Relaxed structures: Hg

In pure Hg, every Hg atom was replaced by Zn or Cd. Each began in the structure of Hg, and the atoms and the lattice relaxed within its symmetry.

Hg (I4/mmm), relaxed in PBEsol (VASP):
{"group": "I4/mmm", "cell": {"a": 3.803, "c": 3.329}, "sites": [["Hg", "2a", 0, 0, 0]]}

Hg (I4/mmm), relaxed in rev-vdW-DF2 (Quantum ESPRESSO):
{"group": "I4/mmm", "cell": {"a": 3.848, "c": 3.611}, "sites": [["Hg", "2a", 0, 0, 0]]}

Zn (Fmmm), unstable to distortion according to a learned potential, relaxed in PBEsol (VASP):
{"group": "Fmmm", "cell": {"a": 2.577, "b": 4.518, "c": 5.014}, "sites": [["Zn", "4a", 0, 0, 0]]}

Zn (Fmmm), unstable to distortion according to a learned potential, relaxed in r2SCAN (VASP):
{"group": "Fmmm", "cell": {"a": 2.584, "b": 4.528, "c": 5.072}, "sites": [["Zn", "4a", 0, 0, 0]]}

Zn (Fmmm), unstable to distortion according to a learned potential, relaxed in optB88-vdW (CP2K):
{"group": "Fmmm", "cell": {"a": 2.616, "b": 4.661, "c": 5.267}, "sites": [["Zn", "4a", 0, 0, 0]]}

Cd (I4/mmm), relaxed in PBEsol (VASP):
{"group": "I4/mmm", "cell": {"a": 3.837, "c": 2.906}, "sites": [["Cd", "2a", 0, 0, 0]]}

Cd (I4/mmm), relaxed in rev-vdW-DF2 (Quantum ESPRESSO):
{"group": "I4/mmm", "cell": {"a": 3.919, "c": 2.932}, "sites": [["Cd", "2a", 0, 0, 0]]}

Cd (I4/mmm), relaxed in optB88-vdW (CP2K):
{"group": "I4/mmm", "cell": {"a": 3.991, "c": 2.962}, "sites": [["Cd", "2a", 0, 0, 0]]}
